Relaxed structures: Hf2NbWC4

Films of Hf2NbWC4 with (010) faces were cut to different thicknesses. Each has the bulk's composition, and bare surfaces. Indices refer to the conventional cell of the ordered crystal (C2/m). On the hexagonal axes of the simpler crystal in which Nb and W aren't told apart, (010) is of the type {11-20}. The in-plane lattice was held at the bulk's, and all atoms relaxed.

Hf2NbWC4 (C2/m), relaxed in PBEsol:
{"group": "C2/m", "cell": {"a": 10.583, "b": 3.166, "c": 5.481, "beta": 99.92}, "sites": [["C", "4i", 0.1192, 0.5, 0.3775], ["C", "4i", 0.1206, 0, 0.8693], ["Hf", "4i", 0.2485, 0, 0.2495], ["Nb", "2b", 0, 0.5, 0], ["W", "2c", 0, 0, 0.5]]}

The (010) surface of Hf2NbWC4 (C2/m), 4.7 Å film, relaxed in r2SCAN:
24
Lattice="5.5167 0.0005 0 -1.8356 10.4833 0 0 0 16.1659" pbc="T T F"
C 0.163 4.086 6.441
C 3.517 6.396 6.441
C 1.822 1.24 6.525
C 1.858 9.242 6.525
Hf 3.597 2.614 6.562
Hf 0.083 7.868 6.562
Nb 5.516 0 6.717
W 1.84 5.241 6.761
W 2.758 -0.001 8.083
C 4.509 1.332 8.083
Hf 0.873 2.617 8.083
C 2.769 3.929 8.083
Nb 4.598 5.241 8.083
C 0.911 6.553 8.083
Hf 2.807 7.865 8.083
C -0.829 9.15 8.083
Nb 5.516 0 9.449
W 1.84 5.241 9.405
C 1.822 1.24 9.641
Hf 3.597 2.614 9.603
Hf 0.083 7.868 9.603
C 1.858 9.242 9.641
C 0.163 4.086 9.725
C 3.517 6.396 9.725

The (010) surface of Hf2NbWC4 (C2/m), 4.7 Å film, relaxed in PBEsol:
24
Lattice="5.4806 0.0005 0 -1.8236 10.4244 0 0 0 16.1659" pbc="T T F"
C 1.814 1.224 6.531
C 0.147 4.049 6.456
C 3.509 6.373 6.456
C 1.842 9.199 6.531
Hf 3.601 2.604 6.569
Hf 0.055 7.819 6.569
Nb 5.48 0 6.696
W 1.828 5.211 6.757
W 2.74 -0.001 8.083
C 4.501 1.301 8.083
Hf 0.881 2.598 8.083
C 2.753 3.912 8.083
Nb 4.568 5.212 8.083
C 0.903 6.511 8.083
Hf 2.775 7.825 8.083
C -0.845 9.122 8.083
W 1.828 5.211 9.409
Nb 5.48 0 9.469
C 1.814 1.224 9.635
Hf 3.601 2.604 9.597
Hf 0.055 7.818 9.597
C 1.842 9.199 9.635
C 0.147 4.05 9.71
C 3.509 6.373 9.71

The (010) surface of Hf2NbWC4 (C2/m), 6.3 Å film, relaxed in r2SCAN:
32
Lattice="5.5167 0.0005 0 -1.8356 10.4833 0 0 0 17.7487" pbc="T T F"
C 1.833 1.248 6.501
Hf 3.643 2.597 6.546
C 0.182 4.118 6.503
C 3.497 6.364 6.503
Hf 0.036 7.884 6.546
C 1.847 9.234 6.501
Nb 3.68 10.483 6.681
W 1.84 5.241 6.907
W 0.922 10.482 7.867
C 4.564 1.278 7.993
Hf 0.906 2.606 8.023
Nb 4.598 5.241 7.986
Hf 2.774 7.875 8.023
C -0.884 9.203 7.993
C 2.798 3.908 8.059
C 0.882 6.573 8.059
C 1.8 1.332 9.69
Hf 3.692 2.633 9.726
Hf -0.012 7.848 9.726
C 1.88 9.15 9.69
C 0.034 3.962 9.756
C 3.646 6.52 9.756
Nb 3.68 10.483 9.763
W 1.84 5.241 9.882
W 0.922 10.482 10.842
Nb 4.598 5.241 11.068
C 4.415 1.122 11.246
Hf 0.954 2.643 11.203
C 2.765 3.992 11.248
C 0.915 6.49 11.248
Hf 2.726 7.839 11.203
C -0.735 9.359 11.246

The (010) surface of Hf2NbWC4 (C2/m), 6.3 Å film, relaxed in PBEsol:
32
Lattice="5.4806 0.0005 0 -1.8236 10.4244 0 0 0 17.7487" pbc="T T F"
C 1.815 1.231 6.511
C 0.167 4.082 6.503
C 3.489 6.341 6.503
C 1.841 9.191 6.511
Hf 3.628 2.597 6.566
Hf 0.028 7.825 6.566
Nb 3.657 10.424 6.695
W 1.828 5.211 6.896
W 0.916 10.423 7.906
C 4.534 1.272 8.014
Hf 0.9 2.593 8.032
Nb 4.568 5.211 8.01
Hf 2.755 7.829 8.032
C -0.878 9.15 8.014
C 2.772 3.898 8.078
C 0.884 6.524 8.079
C 1.796 1.312 9.67
Hf 3.667 2.617 9.717
C 0.034 3.938 9.734
C 3.622 6.485 9.734
Hf -0.011 7.806 9.717
C 1.86 9.11 9.67
Nb 3.656 10.424 9.739
W 1.828 5.211 9.843
W 0.916 10.423 10.853
Nb 4.568 5.212 11.054
C 4.4 1.129 11.246
Hf 0.94 2.613 11.183
C 2.753 3.979 11.238
C 0.903 6.444 11.238
Hf 2.716 7.809 11.183
C -0.745 9.294 11.246

The (010) surface of Hf2NbWC4 (C2/m), 7.9 Å film, relaxed in r2SCAN:
40
Lattice="5.5167 0.0005 0 -1.8356 10.4833 0 0 0 19.3316" pbc="T T F"
C 1.832 1.255 6.515
C 0.182 4.107 6.464
C 3.499 6.373 6.463
C 1.847 9.226 6.515
Hf 3.638 2.624 6.565
Hf 0.041 7.855 6.564
Nb 0.001 -0.001 6.686
W 1.84 5.24 6.844
W 0.924 10.48 7.869
C 4.563 1.277 8.007
Hf 0.903 2.603 8.036
Nb 4.598 5.24 8.024
Hf 2.777 7.877 8.034
C -0.883 9.204 8.007
C 2.762 3.939 8.072
C 0.918 6.541 8.072
C 1.838 1.265 9.667
Hf 3.673 2.58 9.666
C -0.003 3.976 9.666
W 1.84 5.24 9.666
C 3.683 6.505 9.665
Hf 0.007 7.901 9.665
C 1.841 9.215 9.664
Nb 3.68 10.482 9.666
C 4.562 1.277 11.325
Hf 0.903 2.604 11.297
C 2.762 3.94 11.26
Nb 4.598 5.241 11.307
C 0.917 6.542 11.259
Hf 2.776 7.878 11.295
C -0.884 9.204 11.325
W 2.755 0.001 11.463
W 1.84 5.241 12.487
Nb 3.678 10.482 12.646
C 1.832 1.255 12.817
Hf 3.638 2.626 12.768
Hf 0.041 7.857 12.767
C 1.848 9.226 12.817
C 0.181 4.108 12.868
C 3.498 6.374 12.868

The (010) surface of Hf2NbWC4 (C2/m), 7.9 Å film, relaxed in PBEsol:
40
Lattice="5.4806 0.0005 0 -1.8236 10.4244 0 0 0 19.3316" pbc="T T F"
C 1.812 1.235 6.531
C 0.166 4.069 6.479
C 3.49 6.352 6.479
C 1.843 9.186 6.531
Hf 3.626 2.618 6.587
Hf 0.029 7.804 6.587
Nb -1.823 10.423 6.706
W 1.828 5.211 6.848
W 0.917 10.422 7.916
C 4.536 1.27 8.03
Hf 0.901 2.589 8.05
Nb 4.568 5.211 8.036
Hf 2.755 7.832 8.048
C -0.88 9.152 8.029
C 2.744 3.922 8.087
C 0.912 6.5 8.087
C 1.838 1.249 9.667
Hf 3.654 2.576 9.666
C 0.002 3.956 9.666
W 1.828 5.211 9.666
C 3.653 6.466 9.666
Hf 0.001 7.846 9.665
C 1.817 9.174 9.665
Nb 3.656 10.423 9.666
C 2.743 3.922 11.245
C 0.912 6.5 11.244
C 4.535 1.27 11.302
Hf 0.901 2.59 11.283
Nb 4.568 5.211 11.295
Hf 2.754 7.833 11.282
C -0.88 9.152 11.302
W 2.738 0 11.415
W 1.828 5.211 12.484
Nb 3.655 10.423 12.626
Hf 3.626 2.618 12.745
Hf 0.029 7.804 12.744
C 1.812 1.236 12.801
C 1.843 9.187 12.801
C 0.165 4.07 12.853
C 3.49 6.353 12.853
